Relaxed structures: HgZn3S4

Hydrostatic pressure was applied to HgZn3S4. The atoms and the lattice relaxed at each pressure.

HgZn3S4 (Cm), relaxed in HSE06 (our DFT code):
{"group": "Cm", "cell": {"a": 14.533, "b": 3.908, "c": 6.797, "beta": 117.64}, "sites": [["Hg", "2a", 0.4967, 0.5, 0.6645], ["S", "2a", 0.063, 0, 0.3807], ["S", "2a", 0.0729, 0.5, 0.9234], ["S", "2a", 0.3016, 0.5, 0.4704], ["S", "2a", 0.3145, 0, 0.9778], ["Zn", "2a", 0.0001, 0.5, 0.1652], ["Zn", "2a", 0.2464, 0, 0.5817], ["Zn", "2a", 0.2549, 0.5, 0.0863]]}

HgZn3S4 (Cm), relaxed in r2SCAN (our DFT code):
{"group": "Cm", "cell": {"a": 14.48, "b": 3.881, "c": 6.76, "beta": 117.49}, "sites": [["Hg", "2a", 0.4951, 0.5, 0.6638], ["S", "2a", 0.0632, 0, 0.38], ["S", "2a", 0.0746, 0.5, 0.9265], ["S", "2a", 0.3003, 0.5, 0.4689], ["S", "2a", 0.3153, 0, 0.9777], ["Zn", "2a", 0.0004, 0.5, 0.1652], ["Zn", "2a", 0.2456, 0, 0.5817], ["Zn", "2a", 0.2555, 0.5, 0.0861]]}

HgZn3S4 (Cm), relaxed in PBEsol+D3(BJ) (VASP):
{"group": "Cm", "cell": {"a": 14.264, "b": 3.82, "c": 6.649, "beta": 117.46}, "sites": [["Hg", "2a", 0.4946, 0.5, 0.6636], ["S", "2a", 0.0631, 0, 0.3799], ["S", "2a", 0.0752, 0.5, 0.927], ["S", "2a", 0.2998, 0.5, 0.4686], ["S", "2a", 0.3156, 0, 0.9776], ["Zn", "2a", 0.2454, 0, 0.5822], ["Zn", "2a", 0.2563, 0.5, 0.0861], ["Zn", "2a", 0.5, 0, 0.165]]}

HgZn3S4 (Cm), relaxed in r2SCAN+D3(BJ)-ATM (our DFT code):
{"group": "Cm", "cell": {"a": 14.429, "b": 3.865, "c": 6.731, "beta": 117.45}, "sites": [["Hg", "2a", 0.0054, 0, 0.3363], ["S", "2a", 0.1845, 0.5, 0.0223], ["S", "2a", 0.2, 0, 0.5313], ["S", "2a", 0.4251, 0, 0.0734], ["S", "2a", 0.4368, 0.5, 0.6198], ["Zn", "2a", 0.2443, 0, 0.9141], ["Zn", "2a", 0.2545, 0.5, 0.4181], ["Zn", "2a", 0.4996, 0, 0.8348]]}

HgZn3S4 (Cm), relaxed in LDA (SIESTA):
{"group": "Cm", "cell": {"a": 14.293, "b": 3.84, "c": 6.683, "beta": 117.6}, "sites": [["Hg", "2a", 0.4968, 0.5, 0.6646], ["S", "2a", 0.0627, 0, 0.3789], ["S", "2a", 0.0741, 0.5, 0.9259], ["S", "2a", 0.3012, 0.5, 0.4704], ["S", "2a", 0.3144, 0, 0.9771], ["Zn", "2a", 0.2458, 0, 0.5815], ["Zn", "2a", 0.2557, 0.5, 0.0876], ["Zn", "2a", 0.4993, 0, 0.1641]]}

HgZn3S4 (Cm), at 0.5 GPa, relaxed in HSE06 (our DFT code):
{"group": "Cm", "cell": {"a": 14.502, "b": 3.898, "c": 6.78, "beta": 117.63}, "sites": [["Hg", "2a", 0.4965, 0.5, 0.6645], ["S", "2a", 0.063, 0, 0.3807], ["S", "2a", 0.0731, 0.5, 0.9237], ["S", "2a", 0.3015, 0.5, 0.4703], ["S", "2a", 0.3145, 0, 0.9777], ["Zn", "2a", 0.0001, 0.5, 0.1652], ["Zn", "2a", 0.2463, 0, 0.5817], ["Zn", "2a", 0.255, 0.5, 0.0863]]}

HgZn3S4 (Cm), at 0.5 GPa, relaxed in PBEsol (our DFT code):
{"group": "Cm", "cell": {"a": 14.348, "b": 3.848, "c": 6.696, "beta": 117.53}, "sites": [["Hg", "2a", 0.4954, 0.5, 0.6638], ["S", "2a", 0.0631, 0, 0.3799], ["S", "2a", 0.0744, 0.5, 0.926], ["S", "2a", 0.3005, 0.5, 0.4693], ["S", "2a", 0.3151, 0, 0.9777], ["Zn", "2a", 0.2458, 0, 0.582], ["Zn", "2a", 0.2557, 0.5, 0.0863], ["Zn", "2a", 0.4999, 0, 0.165]]}

HgZn3S4 (Cm), at 0.5 GPa, relaxed in r2SCAN (our DFT code):
{"group": "Cm", "cell": {"a": 14.449, "b": 3.871, "c": 6.743, "beta": 117.47}, "sites": [["Hg", "2a", 0.4948, 0.5, 0.6638], ["S", "2a", 0.0632, 0, 0.3801], ["S", "2a", 0.0748, 0.5, 0.9265], ["S", "2a", 0.3001, 0.5, 0.4688], ["S", "2a", 0.3154, 0, 0.9778], ["Zn", "2a", 0.0004, 0.5, 0.1652], ["Zn", "2a", 0.2456, 0, 0.5818], ["Zn", "2a", 0.2556, 0.5, 0.086]]}

HgZn3S4 (Cm), at 0.5 GPa, relaxed in PBEsol+D3(BJ) (VASP):
{"group": "Cm", "cell": {"a": 14.237, "b": 3.811, "c": 6.634, "beta": 117.44}, "sites": [["Hg", "2a", 0.4944, 0.5, 0.6636], ["S", "2a", 0.063, 0, 0.38], ["S", "2a", 0.0754, 0.5, 0.9272], ["S", "2a", 0.2997, 0.5, 0.4684], ["S", "2a", 0.3157, 0, 0.9776], ["Zn", "2a", 0, 0.5, 0.1649], ["Zn", "2a", 0.2453, 0, 0.5823], ["Zn", "2a", 0.2565, 0.5, 0.0861]]}

HgZn3S4 (Cm), at 0.5 GPa, relaxed in r2SCAN+D3(BJ)-ATM (our DFT code):
{"group": "Cm", "cell": {"a": 14.4, "b": 3.855, "c": 6.715, "beta": 117.43}, "sites": [["Hg", "2a", 0.4943, 0.5, 0.6637], ["S", "2a", 0.0632, 0, 0.3803], ["S", "2a", 0.0751, 0.5, 0.9267], ["S", "2a", 0.2999, 0.5, 0.4685], ["S", "2a", 0.3157, 0, 0.9777], ["Zn", "2a", 0.0005, 0.5, 0.1652], ["Zn", "2a", 0.2454, 0, 0.582], ["Zn", "2a", 0.2559, 0.5, 0.0858]]}

HgZn3S4 (Cm), at 0.5 GPa, relaxed in LDA (SIESTA):
{"group": "Cm", "cell": {"a": 14.265, "b": 3.831, "c": 6.669, "beta": 117.58}, "sites": [["Hg", "2a", 0.4965, 0.5, 0.6645], ["S", "2a", 0.0627, 0, 0.3789], ["S", "2a", 0.0743, 0.5, 0.926], ["S", "2a", 0.3011, 0.5, 0.4703], ["S", "2a", 0.3145, 0, 0.9771], ["Zn", "2a", 0.2458, 0, 0.5816], ["Zn", "2a", 0.2558, 0.5, 0.0874], ["Zn", "2a", 0.4994, 0, 0.1641]]}

HgZn3S4 (Cm), at 1 GPa, relaxed in HSE06 (our DFT code):
{"group": "Cm", "cell": {"a": 14.471, "b": 3.888, "c": 6.764, "beta": 117.62}, "sites": [["Hg", "2a", 0.4963, 0.5, 0.6644], ["S", "2a", 0.063, 0, 0.3808], ["S", "2a", 0.0733, 0.5, 0.9238], ["S", "2a", 0.3014, 0.5, 0.4701], ["S", "2a", 0.3146, 0, 0.9777], ["Zn", "2a", 0.0001, 0.5, 0.1652], ["Zn", "2a", 0.2462, 0, 0.5817], ["Zn", "2a", 0.2552, 0.5, 0.0862]]}

HgZn3S4 (Cm), at 1 GPa, relaxed in PBEsol (our DFT code):
{"group": "Cm", "cell": {"a": 14.32, "b": 3.838, "c": 6.68, "beta": 117.51}, "sites": [["Hg", "2a", 0.0048, 0, 0.3363], ["S", "2a", 0.1847, 0.5, 0.0223], ["S", "2a", 0.1997, 0, 0.5308], ["S", "2a", 0.4254, 0, 0.0739], ["S", "2a", 0.4369, 0.5, 0.62], ["Zn", "2a", 0, 0.5, 0.835], ["Zn", "2a", 0.2442, 0, 0.9138], ["Zn", "2a", 0.2543, 0.5, 0.4179]]}

HgZn3S4 (Cm), at 1 GPa, relaxed in r2SCAN (our DFT code):
{"group": "Cm", "cell": {"a": 14.42, "b": 3.862, "c": 6.727, "beta": 117.45}, "sites": [["Hg", "2a", 0.4945, 0.5, 0.6637], ["S", "2a", 0.0632, 0, 0.3802], ["S", "2a", 0.075, 0.5, 0.9267], ["S", "2a", 0.3, 0.5, 0.4686], ["S", "2a", 0.3156, 0, 0.9777], ["Zn", "2a", 0.0005, 0.5, 0.1652], ["Zn", "2a", 0.2454, 0, 0.5819], ["Zn", "2a", 0.2558, 0.5, 0.0859]]}

HgZn3S4 (Cm), at 1 GPa, relaxed in PBEsol+D3(BJ) (VASP):
{"group": "Cm", "cell": {"a": 14.211, "b": 3.803, "c": 6.618, "beta": 117.41}, "sites": [["Hg", "2a", 0.4941, 0.5, 0.6636], ["S", "2a", 0.063, 0, 0.3801], ["S", "2a", 0.0757, 0.5, 0.9273], ["S", "2a", 0.2995, 0.5, 0.4682], ["S", "2a", 0.3159, 0, 0.9776], ["Zn", "2a", 0.0001, 0.5, 0.1649], ["Zn", "2a", 0.2452, 0, 0.5823], ["Zn", "2a", 0.2566, 0.5, 0.086]]}

HgZn3S4 (Cm), at 1 GPa, relaxed in r2SCAN+D3(BJ)-ATM (our DFT code):
{"group": "Cm", "cell": {"a": 14.371, "b": 3.846, "c": 6.699, "beta": 117.4}, "sites": [["Hg", "2a", 0.494, 0.5, 0.6637], ["S", "2a", 0.0631, 0, 0.3805], ["S", "2a", 0.0753, 0.5, 0.9268], ["S", "2a", 0.2998, 0.5, 0.4683], ["S", "2a", 0.3159, 0, 0.9777], ["Zn", "2a", 0.0005, 0.5, 0.1653], ["Zn", "2a", 0.2453, 0, 0.582], ["Zn", "2a", 0.256, 0.5, 0.0857]]}

HgZn3S4 (Cm), at 1 GPa, relaxed in LDA (SIESTA):
{"group": "Cm", "cell": {"a": 14.238, "b": 3.823, "c": 6.654, "beta": 117.56}, "sites": [["Hg", "2a", 0.4963, 0.5, 0.6644], ["S", "2a", 0.0627, 0, 0.3789], ["S", "2a", 0.0744, 0.5, 0.9261], ["S", "2a", 0.3009, 0.5, 0.4702], ["S", "2a", 0.3146, 0, 0.9771], ["Zn", "2a", 0.2457, 0, 0.5817], ["Zn", "2a", 0.2559, 0.5, 0.0874], ["Zn", "2a", 0.4994, 0, 0.1641]]}

HgZn3S4 (Cm), at 1.5 GPa, relaxed in HSE06 (our DFT code):
{"group": "Cm", "cell": {"a": 14.441, "b": 3.879, "c": 6.748, "beta": 117.6}, "sites": [["Hg", "2a", 0.4961, 0.5, 0.6644], ["S", "2a", 0.063, 0, 0.3808], ["S", "2a", 0.0734, 0.5, 0.924], ["S", "2a", 0.3013, 0.5, 0.47], ["S", "2a", 0.3147, 0, 0.9776], ["Zn", "2a", 0.0001, 0.5, 0.1652], ["Zn", "2a", 0.2461, 0, 0.5818], ["Zn", "2a", 0.2553, 0.5, 0.0862]]}

HgZn3S4 (Cm), at 1.5 GPa, relaxed in PBEsol (our DFT code):
{"group": "Cm", "cell": {"a": 14.292, "b": 3.829, "c": 6.664, "beta": 117.49}, "sites": [["Hg", "2a", 0.0051, 0, 0.3363], ["S", "2a", 0.1846, 0.5, 0.0223], ["S", "2a", 0.1998, 0, 0.531], ["S", "2a", 0.4252, 0, 0.0737], ["S", "2a", 0.4369, 0.5, 0.6199], ["Zn", "2a", 0.244, 0, 0.9138], ["Zn", "2a", 0.2544, 0.5, 0.4179], ["Zn", "2a", 0.5, 0, 0.835]]}

HgZn3S4 (Cm), at 1.5 GPa, relaxed in r2SCAN (our DFT code):
{"group": "Cm", "cell": {"a": 14.391, "b": 3.853, "c": 6.71, "beta": 117.42}, "sites": [["Hg", "2a", 0.4943, 0.5, 0.6637], ["S", "2a", 0.0632, 0, 0.3804], ["S", "2a", 0.0752, 0.5, 0.9268], ["S", "2a", 0.2999, 0.5, 0.4684], ["S", "2a", 0.3157, 0, 0.9777], ["Zn", "2a", 0.0005, 0.5, 0.1653], ["Zn", "2a", 0.2453, 0, 0.5819], ["Zn", "2a", 0.2559, 0.5, 0.0858]]}

HgZn3S4 (Cm), at 1.5 GPa, relaxed in PBEsol+D3(BJ) (VASP):
{"group": "Cm", "cell": {"a": 14.186, "b": 3.794, "c": 6.603, "beta": 117.39}, "sites": [["Hg", "2a", 0.4937, 0.5, 0.6636], ["S", "2a", 0.063, 0, 0.3803], ["S", "2a", 0.0759, 0.5, 0.9274], ["S", "2a", 0.2993, 0.5, 0.468], ["S", "2a", 0.3161, 0, 0.9775], ["Zn", "2a", 0.0002, 0.5, 0.1649], ["Zn", "2a", 0.245, 0, 0.5823], ["Zn", "2a", 0.2568, 0.5, 0.0859]]}

HgZn3S4 (Cm), at 1.5 GPa, relaxed in r2SCAN+D3(BJ)-ATM (our DFT code):
{"group": "Cm", "cell": {"a": 14.344, "b": 3.837, "c": 6.683, "beta": 117.37}, "sites": [["Hg", "2a", 0.4937, 0.5, 0.6638], ["S", "2a", 0.0631, 0, 0.3806], ["S", "2a", 0.0755, 0.5, 0.9269], ["S", "2a", 0.2996, 0.5, 0.4681], ["S", "2a", 0.316, 0, 0.9777], ["Zn", "2a", 0.0006, 0.5, 0.1653], ["Zn", "2a", 0.2451, 0, 0.582], ["Zn", "2a", 0.2562, 0.5, 0.0856]]}

HgZn3S4 (Cm), at 1.5 GPa, relaxed in LDA (SIESTA):
{"group": "Cm", "cell": {"a": 14.213, "b": 3.815, "c": 6.639, "beta": 117.53}, "sites": [["Hg", "2a", 0.4961, 0.5, 0.6644], ["S", "2a", 0.0627, 0, 0.3789], ["S", "2a", 0.0746, 0.5, 0.9262], ["S", "2a", 0.3008, 0.5, 0.4701], ["S", "2a", 0.3147, 0, 0.9772], ["Zn", "2a", 0.2456, 0, 0.5818], ["Zn", "2a", 0.256, 0.5, 0.0874], ["Zn", "2a", 0.4994, 0, 0.164]]}

HgZn3S4 (Cm), at 2 GPa, relaxed in HSE06 (our DFT code):
{"group": "Cm", "cell": {"a": 14.412, "b": 3.87, "c": 6.733, "beta": 117.59}, "sites": [["Hg", "2a", 0.4959, 0.5, 0.6643], ["S", "2a", 0.0629, 0, 0.3809], ["S", "2a", 0.0736, 0.5, 0.9241], ["S", "2a", 0.3012, 0.5, 0.4699], ["S", "2a", 0.3148, 0, 0.9776], ["Zn", "2a", 0.0001, 0.5, 0.1652], ["Zn", "2a", 0.246, 0, 0.5818], ["Zn", "2a", 0.2554, 0.5, 0.0861]]}

HgZn3S4 (Cm), at 2 GPa, relaxed in PBEsol (our DFT code):
{"group": "Cm", "cell": {"a": 14.265, "b": 3.82, "c": 6.649, "beta": 117.47}, "sites": [["Hg", "2a", 0.0053, 0, 0.3363], ["S", "2a", 0.1844, 0.5, 0.0223], ["S", "2a", 0.1999, 0, 0.5312], ["S", "2a", 0.425, 0, 0.0736], ["S", "2a", 0.4369, 0.5, 0.6198], ["Zn", "2a", 0.2439, 0, 0.9139], ["Zn", "2a", 0.2545, 0.5, 0.4179], ["Zn", "2a", 0.4999, 0, 0.835]]}

HgZn3S4 (Cm), at 2 GPa, relaxed in r2SCAN (our DFT code):
{"group": "Cm", "cell": {"a": 14.364, "b": 3.844, "c": 6.695, "beta": 117.39}, "sites": [["Hg", "2a", 0.494, 0.5, 0.6638], ["S", "2a", 0.0631, 0, 0.3805], ["S", "2a", 0.0754, 0.5, 0.9269], ["S", "2a", 0.2997, 0.5, 0.4682], ["S", "2a", 0.3159, 0, 0.9777], ["Zn", "2a", 0.0006, 0.5, 0.1653], ["Zn", "2a", 0.2452, 0, 0.582], ["Zn", "2a", 0.2561, 0.5, 0.0857]]}

HgZn3S4 (Cm), at 2 GPa, relaxed in PBEsol+D3(BJ) (VASP):
{"group": "Cm", "cell": {"a": 14.161, "b": 3.786, "c": 6.588, "beta": 117.36}, "sites": [["Hg", "2a", 0.4934, 0.5, 0.6637], ["S", "2a", 0.0629, 0, 0.3804], ["S", "2a", 0.0762, 0.5, 0.9275], ["S", "2a", 0.2991, 0.5, 0.4678], ["S", "2a", 0.3163, 0, 0.9775], ["Zn", "2a", 0.0002, 0.5, 0.1649], ["Zn", "2a", 0.2449, 0, 0.5823], ["Zn", "2a", 0.257, 0.5, 0.0858]]}

HgZn3S4 (Cm), at 2 GPa, relaxed in r2SCAN+D3(BJ)-ATM (our DFT code):
{"group": "Cm", "cell": {"a": 14.317, "b": 3.828, "c": 6.667, "beta": 117.34}, "sites": [["Hg", "2a", 0.4934, 0.5, 0.6638], ["S", "2a", 0.0631, 0, 0.3808], ["S", "2a", 0.0758, 0.5, 0.927], ["S", "2a", 0.2994, 0.5, 0.4678], ["S", "2a", 0.3162, 0, 0.9776], ["Zn", "2a", 0.0007, 0.5, 0.1654], ["Zn", "2a", 0.245, 0, 0.582], ["Zn", "2a", 0.2564, 0.5, 0.0855]]}

HgZn3S4 (Cm), at 2 GPa, relaxed in LDA (SIESTA):
{"group": "Cm", "cell": {"a": 14.188, "b": 3.807, "c": 6.625, "beta": 117.51}, "sites": [["Hg", "2a", 0.496, 0.5, 0.6643], ["S", "2a", 0.0627, 0, 0.379], ["S", "2a", 0.0748, 0.5, 0.9264], ["S", "2a", 0.3007, 0.5, 0.47], ["S", "2a", 0.3148, 0, 0.9771], ["Zn", "2a", 0.2456, 0, 0.5818], ["Zn", "2a", 0.2561, 0.5, 0.0875], ["Zn", "2a", 0.4993, 0, 0.1639]]}
